Relaxed structures: SrAg2BiF8

In SrAg2BiF8, every Ag atom was replaced by Cu or Au. Each began in the structure of SrAg2BiF8, and the atoms and the lattice relaxed within its symmetry.

SrAg2BiF8 (P-1), relaxed in PBEsol (GPAW):
{"group": "P-1", "cell": {"a": 4.058, "b": 5.607, "c": 8.007, "alpha": 84.81, "beta": 89.79, "gamma": 85.76}, "sites": [["Ag", "2i", 0.4914, 0.4949, 0.244], ["Bi", "1b", 0, 0, 0.5], ["F", "2i", 0.039, 0.7576, 0.7533], ["F", "2i", 0.045, 0.7538, 0.2827], ["F", "2i", 0.4689, 0.2344, 0.474], ["F", "2i", 0.4714, 0.2523, 0.9772], ["Sr", "1a", 0, 0, 0]]}

SrCu2BiF8 (P-1), spin-polarized, unstable to distortion according to a learned potential, relaxed in PBEsol (GPAW):
{"group": "P-1", "cell": {"a": 4.045, "b": 5.41, "c": 8.036, "alpha": 81.15, "beta": 88.3, "gamma": 81.49}, "sites": [["Bi", "1b", 0, 0, 0.5], ["Cu", "2i", 0.4967, 0.4977, 0.2468], ["F", "2i", 0.0779, 0.7451, 0.7644], ["F", "2i", 0.0895, 0.7409, 0.2941], ["F", "2i", 0.4431, 0.2472, 0.4563], ["F", "2i", 0.4459, 0.2628, 0.9557], ["Sr", "1a", 0, 0, 0]]}

SrAu2BiF8 (P-1), unstable to distortion according to a learned potential, relaxed in PBEsol (GPAW):
{"group": "P-1", "cell": {"a": 4.184, "b": 5.863, "c": 7.975, "alpha": 81.47, "beta": 89.45, "gamma": 85.6}, "sites": [["Au", "2i", 0.4966, 0.4972, 0.2493], ["Bi", "1b", 0, 0, 0.5], ["F", "2i", 0.0485, 0.7685, 0.7621], ["F", "2i", 0.055, 0.7631, 0.2959], ["F", "2i", 0.4664, 0.2191, 0.4558], ["F", "2i", 0.4726, 0.2331, 0.9549], ["Sr", "1a", 0, 0, 0]]}

SrCu2BiF8 (P-1), held on the lattice of SrAg2BiF8, spin-polarized, relaxed in r2SCAN (VASP):
{"group": "P-1", "cell": {"a": 4.067, "b": 5.597, "c": 7.995, "alpha": 94.5, "beta": 90.03, "gamma": 93.12}, "sites": [["Bi", "1b", 0, 0, 0.5], ["Cu", "2i", 0.4993, 0.4985, 0.747], ["F", "2i", 0.0973, 0.2619, 0.2942], ["F", "2i", 0.0977, 0.247, 0.7577], ["F", "2i", 0.4438, 0.7527, 0.4537], ["F", "2i", 0.4572, 0.7365, 0.9409], ["Sr", "1a", 0, 0, 0]]}

SrCu2BiF8 (P-1), held on the lattice of SrAg2BiF8, spin-polarized, relaxed in PBEsol (GPAW):
{"group": "P-1", "cell": {"a": 4.058, "b": 5.608, "c": 8.007, "alpha": 84.81, "beta": 89.79, "gamma": 85.76}, "sites": [["Bi", "1b", 0, 0, 0.5], ["Cu", "2i", 0.4988, 0.5018, 0.7469], ["F", "2i", 0.1005, 0.7547, 0.7593], ["F", "2i", 0.1026, 0.74, 0.2957], ["F", "2i", 0.4405, 0.2447, 0.4519], ["F", "2i", 0.4528, 0.2609, 0.9401], ["Sr", "1a", 0, 0, 0]]}
